Relaxed structures: Mo3RuN4

In Mo3RuN4, every Mo atom was replaced by Nb, Ta or W. Each began in the structure of Mo3RuN4, and the atoms and the lattice relaxed within its symmetry.

Mo3RuN4 (P-3m1), relaxed in LDA (Quantum ESPRESSO):
{"group": "P-3m1", "cell": {"a": 2.82, "c": 11.145}, "sites": [["Mo", "1b", 0, 0, 0.5], ["Mo", "2c", 0, 0, 0.2481], ["N", "2d", "1/3", "2/3", 0.1306], ["N", "2d", "1/3", "2/3", 0.3706], ["Ru", "1a", 0, 0, 0]]}

Mo3RuN4 (P-3m1), relaxed in r2SCAN (our DFT code):
{"group": "P-3m1", "cell": {"a": 2.856, "c": 11.273}, "sites": [["Mo", "1b", 0, 0, 0.5], ["Mo", "2c", 0, 0, 0.2478], ["N", "2d", "1/3", "2/3", 0.1309], ["N", "2d", "1/3", "2/3", 0.3692], ["Ru", "1a", 0, 0, 0]]}

Mo3RuN4 (P-3m1), relaxed in r2SCAN-L (VASP):
{"group": "P-3m1", "cell": {"a": 2.867, "c": 11.342}, "sites": [["Mo", "1b", 0, 0, 0.5], ["Mo", "2c", 0, 0, 0.2483], ["N", "2d", "1/3", "2/3", 0.1317], ["N", "2d", "1/3", "2/3", 0.3695], ["Ru", "1a", 0, 0, 0]]}

Mo3RuN4 (P-3m1), relaxed in HSE06 (our DFT code):
{"group": "P-3m1", "cell": {"a": 2.847, "c": 11.115}, "sites": [["Mo", "1b", 0, 0, 0.5], ["Mo", "2c", 0, 0, 0.247], ["N", "2d", "1/3", "2/3", 0.1294], ["N", "2d", "1/3", "2/3", 0.3676], ["Ru", "1a", 0, 0, 0]]}

Mo3RuN4 (P-3m1), relaxed in optB88-vdW (CP2K):
{"group": "P-3m1", "cell": {"a": 2.873, "c": 11.362}, "sites": [["Mo", "1b", 0, 0, 0.5], ["Mo", "2c", 0, 0, 0.2486], ["N", "2d", "1/3", "2/3", 0.1321], ["N", "2d", "1/3", "2/3", 0.3704], ["Ru", "1a", 0, 0, 0]]}

Nb3RuN4 (P-3m1), relaxed in r2SCAN (our DFT code):
{"group": "P-3m1", "cell": {"a": 2.951, "c": 11.255}, "sites": [["N", "2d", "1/3", "2/3", 0.1209], ["N", "2d", "1/3", "2/3", 0.3678], ["Nb", "1b", 0, 0, 0.5], ["Nb", "2c", 0, 0, 0.2421], ["Ru", "1a", 0, 0, 0]]}

Nb3RuN4 (P-3m1), relaxed in HSE06 (our DFT code):
{"group": "P-3m1", "cell": {"a": 2.936, "c": 11.161}, "sites": [["N", "2d", "1/3", "2/3", 0.1196], ["N", "2d", "1/3", "2/3", 0.367], ["Nb", "1b", 0, 0, 0.5], ["Nb", "2c", 0, 0, 0.2416], ["Ru", "1a", 0, 0, 0]]}

Ta3RuN4 (P-3m1), relaxed in LDA (Quantum ESPRESSO):
{"group": "P-3m1", "cell": {"a": 2.901, "c": 11.196}, "sites": [["N", "2d", "1/3", "2/3", 0.1229], ["N", "2d", "1/3", "2/3", 0.3684], ["Ru", "1a", 0, 0, 0], ["Ta", "1b", 0, 0, 0.5], ["Ta", "2c", 0, 0, 0.2424]]}

Ta3RuN4 (P-3m1), relaxed in r2SCAN (our DFT code):
{"group": "P-3m1", "cell": {"a": 2.936, "c": 11.312}, "sites": [["N", "2d", "1/3", "2/3", 0.1232], ["N", "2d", "1/3", "2/3", 0.3683], ["Ru", "1a", 0, 0, 0], ["Ta", "1b", 0, 0, 0.5], ["Ta", "2c", 0, 0, 0.2421]]}

Ta3RuN4 (P-3m1), relaxed in r2SCAN-L (VASP):
{"group": "P-3m1", "cell": {"a": 2.947, "c": 11.38}, "sites": [["N", "2d", "1/3", "2/3", 0.1239], ["N", "2d", "1/3", "2/3", 0.3683], ["Ru", "1a", 0, 0, 0], ["Ta", "1b", 0, 0, 0.5], ["Ta", "2c", 0, 0, 0.2424]]}

Ta3RuN4 (P-3m1), relaxed in HSE06 (our DFT code):
{"group": "P-3m1", "cell": {"a": 2.931, "c": 11.231}, "sites": [["N", "2d", "1/3", "2/3", 0.1206], ["N", "2d", "1/3", "2/3", 0.3677], ["Ru", "1a", 0, 0, 0], ["Ta", "1b", 0, 0, 0.5], ["Ta", "2c", 0, 0, 0.2413]]}

Ta3RuN4 (P-3m1), relaxed in optB88-vdW (CP2K):
{"group": "P-3m1", "cell": {"a": 2.946, "c": 11.361}, "sites": [["N", "2d", "1/3", "2/3", 0.1265], ["N", "2d", "1/3", "2/3", 0.369], ["Ru", "1a", 0, 0, 0], ["Ta", "1b", 0, 0, 0.5], ["Ta", "2c", 0, 0, 0.243]]}

W3RuN4 (P-3m1), unstable to distortion according to a learned potential, relaxed in r2SCAN (our DFT code):
{"group": "P-3m1", "cell": {"a": 2.853, "c": 11.443}, "sites": [["N", "2d", "1/3", "2/3", 0.1339], ["N", "2d", "1/3", "2/3", 0.3675], ["Ru", "1a", 0, 0, 0], ["W", "1b", 0, 0, 0.5], ["W", "2c", 0, 0, 0.2473]]}

W3RuN4 (P-3m1), unstable to distortion according to a learned potential, relaxed in HSE06 (our DFT code):
{"group": "P-3m1", "cell": {"a": 2.858, "c": 11.245}, "sites": [["N", "2d", "1/3", "2/3", 0.1301], ["N", "2d", "1/3", "2/3", 0.3659], ["Ru", "1a", 0, 0, 0], ["W", "1b", 0, 0, 0.5], ["W", "2c", 0, 0, 0.2453]]}

Ta3RuN4 (P-3m1), held on the lattice of Mo3RuN4, relaxed in PBEsol (our DFT code):
{"group": "P-3m1", "cell": {"a": 2.836, "c": 11.219}, "sites": [["N", "2d", "1/3", "2/3", 0.1223], ["N", "2d", "1/3", "2/3", 0.3687], ["Ru", "1a", 0, 0, 0], ["Ta", "1b", 0, 0, 0.5], ["Ta", "2c", 0, 0, 0.2431]]}

Ta3RuN4 (P-3m1), held on the lattice of Mo3RuN4, relaxed in r2SCAN (our DFT code):
{"group": "P-3m1", "cell": {"a": 2.856, "c": 11.273}, "sites": [["N", "2d", "1/3", "2/3", 0.122], ["N", "2d", "1/3", "2/3", 0.3684], ["Ru", "1a", 0, 0, 0], ["Ta", "1b", 0, 0, 0.5], ["Ta", "2c", 0, 0, 0.2429]]}

Ta3RuN4 (P-3m1), held on the lattice of Mo3RuN4, relaxed in HSE06 (our DFT code):
{"group": "P-3m1", "cell": {"a": 2.847, "c": 11.115}, "sites": [["N", "2d", "1/3", "2/3", 0.1203], ["N", "2d", "1/3", "2/3", 0.3682], ["Ru", "1a", 0, 0, 0], ["Ta", "1b", 0, 0, 0.5], ["Ta", "2c", 0, 0, 0.2423]]}
